Relaxed structures: Hg7Se5Te2

Biaxial strain was applied to Hg7Se5Te2 in the (0001) plane. Positive strain is tensile. Indices refer to the conventional cell of the ordered crystal (R3m). On the cubic axes of the simpler crystal in which Se and Te aren't told apart, (0001) is of the type {111}. The atoms and the rest of the lattice relaxed, so that the only stress is the imposed one.

Hg7Se5Te2 (R3m), -1.5% biaxial strain in the (0001) plane, relaxed in r2SCAN (VASP):
{"group": "R3m", "cell": {"a": 4.393, "c": 77.449}, "sites": [["Hg", "3a", 0, 0, 0.0006], ["Hg", "3a", 0, 0, 0.1439], ["Hg", "3a", 0, 0, 0.2876], ["Hg", "3a", 0, 0, 0.4258], ["Hg", "3a", 0, 0, 0.5694], ["Hg", "3a", 0, 0, 0.7133], ["Hg", "3a", 0, 0, 0.8569], ["Se", "3a", 0, 0, 0.3916], ["Se", "3a", 0, 0, 0.5352], ["Se", "3a", 0, 0, 0.6788], ["Se", "3a", 0, 0, 0.8224], ["Se", "3a", 0, 0, 0.966], ["Te", "3a", 0, 0, 0.1074], ["Te", "3a", 0, 0, 0.2511]]}

Hg7Se5Te2 (R3m), -1.5% biaxial strain in the (0001) plane, relaxed in PBEsol (VASP):
{"group": "R3m", "cell": {"a": 4.356, "c": 76.849}, "sites": [["Hg", "3a", 0, 0, 0.0006], ["Hg", "3a", 0, 0, 0.144], ["Hg", "3a", 0, 0, 0.2876], ["Hg", "3a", 0, 0, 0.4258], ["Hg", "3a", 0, 0, 0.5694], ["Hg", "3a", 0, 0, 0.7133], ["Hg", "3a", 0, 0, 0.8569], ["Se", "3a", 0, 0, 0.3916], ["Se", "3a", 0, 0, 0.5352], ["Se", "3a", 0, 0, 0.6788], ["Se", "3a", 0, 0, 0.8224], ["Se", "3a", 0, 0, 0.966], ["Te", "3a", 0, 0, 0.1075], ["Te", "3a", 0, 0, 0.2511]]}

Hg7Se5Te2 (R3m), -0.75% biaxial strain in the (0001) plane, relaxed in r2SCAN (VASP):
{"group": "R3m", "cell": {"a": 4.426, "c": 76.926}, "sites": [["Hg", "3a", 0, 0, 0.1429], ["Hg", "3a", 0, 0, 0.2865], ["Hg", "3a", 0, 0, 0.4304], ["Hg", "3a", 0, 0, 0.5741], ["Hg", "3a", 0, 0, 0.7122], ["Hg", "3a", 0, 0, 0.8559], ["Hg", "3a", 0, 0, 0.9992], ["Se", "3a", 0, 0, 0.0341], ["Se", "3a", 0, 0, 0.1778], ["Se", "3a", 0, 0, 0.3214], ["Se", "3a", 0, 0, 0.465], ["Se", "3a", 0, 0, 0.6086], ["Te", "3a", 0, 0, 0.7491], ["Te", "3a", 0, 0, 0.8927]]}

Hg7Se5Te2 (R3m), -0.75% biaxial strain in the (0001) plane, relaxed in PBEsol (VASP):
{"group": "R3m", "cell": {"a": 4.389, "c": 76.339}, "sites": [["Hg", "3a", 0, 0, 0.1429], ["Hg", "3a", 0, 0, 0.2865], ["Hg", "3a", 0, 0, 0.4304], ["Hg", "3a", 0, 0, 0.5741], ["Hg", "3a", 0, 0, 0.7122], ["Hg", "3a", 0, 0, 0.8559], ["Hg", "3a", 0, 0, 0.9993], ["Se", "3a", 0, 0, 0.0342], ["Se", "3a", 0, 0, 0.1778], ["Se", "3a", 0, 0, 0.3214], ["Se", "3a", 0, 0, 0.465], ["Se", "3a", 0, 0, 0.6086], ["Te", "3a", 0, 0, 0.7491], ["Te", "3a", 0, 0, 0.8927]]}

Hg7Se5Te2 (R3m), +0.75% biaxial strain in the (0001) plane, relaxed in r2SCAN (VASP):
{"group": "R3m", "cell": {"a": 4.493, "c": 75.928}, "sites": [["Hg", "3a", 0, 0, 0.1426], ["Hg", "3a", 0, 0, 0.2863], ["Hg", "3a", 0, 0, 0.4301], ["Hg", "3a", 0, 0, 0.5738], ["Hg", "3a", 0, 0, 0.7119], ["Hg", "3a", 0, 0, 0.8556], ["Hg", "3a", 0, 0, 0.9989], ["Se", "3a", 0, 0, 0.0344], ["Se", "3a", 0, 0, 0.178], ["Se", "3a", 0, 0, 0.3217], ["Se", "3a", 0, 0, 0.4653], ["Se", "3a", 0, 0, 0.6089], ["Te", "3a", 0, 0, 0.7494], ["Te", "3a", 0, 0, 0.8931]]}

Hg7Se5Te2 (R3m), +0.75% biaxial strain in the (0001) plane, relaxed in PBEsol (VASP):
{"group": "R3m", "cell": {"a": 4.456, "c": 75.352}, "sites": [["Hg", "3a", 0, 0, 0.001], ["Hg", "3a", 0, 0, 0.1444], ["Hg", "3a", 0, 0, 0.288], ["Hg", "3a", 0, 0, 0.4263], ["Hg", "3a", 0, 0, 0.5699], ["Hg", "3a", 0, 0, 0.7138], ["Hg", "3a", 0, 0, 0.8574], ["Se", "3a", 0, 0, 0.3911], ["Se", "3a", 0, 0, 0.5348], ["Se", "3a", 0, 0, 0.6783], ["Se", "3a", 0, 0, 0.822], ["Se", "3a", 0, 0, 0.9656], ["Te", "3a", 0, 0, 0.107], ["Te", "3a", 0, 0, 0.2506]]}

Hg7Se5Te2 (R3m), +1.5% biaxial strain in the (0001) plane, relaxed in r2SCAN (VASP):
{"group": "R3m", "cell": {"a": 4.526, "c": 75.439}, "sites": [["Hg", "3a", 0, 0, 0.1425], ["Hg", "3a", 0, 0, 0.2861], ["Hg", "3a", 0, 0, 0.4299], ["Hg", "3a", 0, 0, 0.5736], ["Hg", "3a", 0, 0, 0.7118], ["Hg", "3a", 0, 0, 0.8555], ["Hg", "3a", 0, 0, 0.9988], ["Se", "3a", 0, 0, 0.0345], ["Se", "3a", 0, 0, 0.1782], ["Se", "3a", 0, 0, 0.3218], ["Se", "3a", 0, 0, 0.4654], ["Se", "3a", 0, 0, 0.609], ["Te", "3a", 0, 0, 0.7496], ["Te", "3a", 0, 0, 0.8932]]}

Hg7Se5Te2 (R3m), +1.5% biaxial strain in the (0001) plane, relaxed in PBEsol (VASP):
{"group": "R3m", "cell": {"a": 4.489, "c": 74.866}, "sites": [["Hg", "3a", 0, 0, 0.1425], ["Hg", "3a", 0, 0, 0.2861], ["Hg", "3a", 0, 0, 0.4299], ["Hg", "3a", 0, 0, 0.5736], ["Hg", "3a", 0, 0, 0.7118], ["Hg", "3a", 0, 0, 0.8555], ["Hg", "3a", 0, 0, 0.9989], ["Se", "3a", 0, 0, 0.0346], ["Se", "3a", 0, 0, 0.1782], ["Se", "3a", 0, 0, 0.3218], ["Se", "3a", 0, 0, 0.4654], ["Se", "3a", 0, 0, 0.609], ["Te", "3a", 0, 0, 0.7496], ["Te", "3a", 0, 0, 0.8932]]}

Hg7Se5Te2 (R3m), +1.5% biaxial strain in the (0001) plane, other dimensions held, relaxed in r2SCAN (VASP):
{"group": "R3m", "cell": {"a": 4.526, "c": 76.414}, "sites": [["Hg", "3a", 0, 0, 0.1426], ["Hg", "3a", 0, 0, 0.2863], ["Hg", "3a", 0, 0, 0.4301], ["Hg", "3a", 0, 0, 0.5737], ["Hg", "3a", 0, 0, 0.712], ["Hg", "3a", 0, 0, 0.8557], ["Hg", "3a", 0, 0, 0.999], ["Se", "3a", 0, 0, 0.0344], ["Se", "3a", 0, 0, 0.178], ["Se", "3a", 0, 0, 0.3216], ["Se", "3a", 0, 0, 0.4652], ["Se", "3a", 0, 0, 0.6088], ["Te", "3a", 0, 0, 0.7495], ["Te", "3a", 0, 0, 0.8931]]}

Hg7Se5Te2 (R3m), +1.5% biaxial strain in the (0001) plane, other dimensions held, relaxed in PBEsol (VASP):
{"group": "R3m", "cell": {"a": 4.489, "c": 75.84}, "sites": [["Hg", "3a", 0, 0, 0.1426], ["Hg", "3a", 0, 0, 0.2863], ["Hg", "3a", 0, 0, 0.4301], ["Hg", "3a", 0, 0, 0.5737], ["Hg", "3a", 0, 0, 0.712], ["Hg", "3a", 0, 0, 0.8557], ["Hg", "3a", 0, 0, 0.999], ["Se", "3a", 0, 0, 0.0345], ["Se", "3a", 0, 0, 0.178], ["Se", "3a", 0, 0, 0.3216], ["Se", "3a", 0, 0, 0.4652], ["Se", "3a", 0, 0, 0.6088], ["Te", "3a", 0, 0, 0.7495], ["Te", "3a", 0, 0, 0.8931]]}
